Triclinic In2AlGaB2Sb6 from first principles

In2AlGaB2Sb6 was built from InGaBP3 (Cm; itself made from GaP by substitution) by replacing 50% of the Ga by Al in an ordered pattern, then replacing P by Sb.

Method
The geometry is from r2SCAN (our DFT code, 500 eV cutoff). Values from PBEsol (our DFT code) follow a separate relaxation.

Computing times, on virtual CPUs of a shared AMD EPYC server
Method | k-points | One run
r2SCAN (our DFT code) | 5×5×4 | 4.5 min on 1 CPU
PBEsol (our DFT code) | 5×5×4 | 2.7 min on 1 CPU
rSCAN (VASP) | 5×5×4 | not given
SCAN+rVV10 (VASP) | 5×5×4 | not given
One run is the wall time to compute the 12-atom cell from scratch, at fixed geometry with those k-points, plus any analysis of its bands, orbitals and charges, which differs between methods.

The hardness isn't simulated, but is estimated as 0.151 times the shear modulus, by Teter's empirical rule. In tests on known covalent crystals, that was typically within 20% of the measured hardness, and at times 50% off. It leaves out the hardening of real samples by alloying, dopants and other defects.

Structure
data_In2AlGaB2Sb6
_symmetry_space_group_name_H-M 'P1'
_symmetry_Int_Tables_number 1
_cell_length_a 7.324
_cell_length_b 7.327
_cell_length_c 7.378
_cell_angle_alpha 100.44
_cell_angle_beta 100.4
_cell_angle_gamma 119.54
loop_
_atom_site_label
_atom_site_fract_x
_atom_site_fract_y
_atom_site_fract_z
B1 0.1688 0.8379 0.4978
B2 0.6666 0.3379 0.9967
Sb1 0.6402 0.5963 0.8812
Sb2 0.1419 0.0961 0.3816
Sb3 0.9196 0.2831 0.8991
Sb4 0.4205 0.7812 0.3985
Sb5 0.3098 0.9921 0.849
Sb6 0.8092 0.4918 0.3495
Al1 0.0052 0.9955 0.9997
Ga1 0.5055 0.4941 0.5004
In1 0.3311 0.6722 0.9981
In2 0.8317 0.1717 0.4984

Stability
At 0 K, r2SCAN finds no imaginary vibration at the zone centre. In r2SCAN it is unstable against its elements.

Properties
Formation energy (eV/atom): r2SCAN gives 0.069, PBEsol gives 0.173
Volume per atom (Å³): r2SCAN gives 26.79, PBEsol gives 26.32
Bulk modulus (GPa): PBEsol gives 59
Vickers hardness estimate (GPa): PBEsol gives 5.0

It has no band gap in r2SCAN.